Computed properties of CoNi2InSb (P-6m2)

The starting structure is that of Ni3InSb (P-6m2), with 1/3 of the Ni replaced by Co in one ordered arrangement.

Our DFT code relaxed the cell in r2SCAN, with our DFT code's soft PAW datasets, plane waves to 500 eV, Gaussian smearing of 0.1 eV. That geometry also served for the hybrid HSE06 (our DFT code). A copy was also relaxed with PBEsol (our DFT code).

Computing times, on virtual CPUs of a shared AMD EPYC server
Method | k-points | One run
r2SCAN (our DFT code) | 10×10×7 | 46 s on 1 CPU
r2SCAN (VASP) | 10×10×7 | not given
PBEsol (our DFT code) | 10×10×7 | 29 s on 1 CPU
r2SCAN+rVV10 (our DFT code) | 10×10×7 | 28 s on 1 CPU
SCAN+rVV10 (VASP) | 10×10×7 | not given
HSE06 (our DFT code) | 10×10×7 | 59 s on 6 CPUs
PBEsol+DMFT (w2dynamics) | 10×10×6 | not given
One run is the wall time to compute the 5-atom cell from scratch, at fixed geometry with those k-points, plus any analysis of its bands, orbitals and charges, which differs between methods. DMFT's k-points and times are for primitive cells, which can have fewer atoms, and one run covers its bands and all the iterations of its loop.

The properties listed below are for a state with no moment on Co or Ni. HSE06 tends to make a metal's bands too wide and its moments too large, so a GGA is often nearer to measurement. The density of states is a broadened average over interpolated bands, and can be 20% or more from the value at the Fermi level itself.

data_CoNi2InSb
_symmetry_space_group_name_H-M 'P-6m2'
_symmetry_Int_Tables_number 187
_cell_length_a 4.14
_cell_length_b 4.14
_cell_length_c 5.147
_cell_angle_alpha 90
_cell_angle_beta 90
_cell_angle_gamma 120
loop_
_atom_site_label
_atom_site_fract_x
_atom_site_fract_y
_atom_site_fract_z
Co1 0.6667 0.3333 0.5
Ni1 0 0 0.2581
In1 0.6667 0.3333 0
Sb1 0.3333 0.6667 0.5

Property | Method and value
Formation energy (eV/atom) | r2SCAN gives 0.011, PBEsol gives −0.081
Volume per atom (Å³) | r2SCAN gives 15.28, PBEsol gives 15.08
Bulk modulus (GPa) | PBEsol gives 148
Density of states at E_F (states/eV per atom) | r2SCAN gives 0.86, HSE06 gives 0.60, PBEsol gives 0.88
Shear modulus (GPa) | PBEsol gives 58
Debye temperature from elasticity (K) | PBEsol gives 341

It has no band gap in r2SCAN, and the states at the Fermi level are mainly Ni d and Co d. It has none in HSE06 either. The machine-learned potential SevenNet-0 disagrees on the shear modulus, giving 29 GPa. Dynamical mean-field theory (PBEsol+DMFT in w2dynamics; U = 7.3 eV and J = 0.88 eV on Co d; U = 8.5 eV and J = 0.93 eV on Ni d; a static U of 2 eV on Sb p) describes the paramagnet at 600 K. Such results depend on U and J, and some true Mott insulators stay metals. The paramagnet is a Fermi liquid. It has a mass enhancement of 1.5 and no large unscreened d moment.

At 0 K, PBEsol finds no imaginary vibration at the zone centre.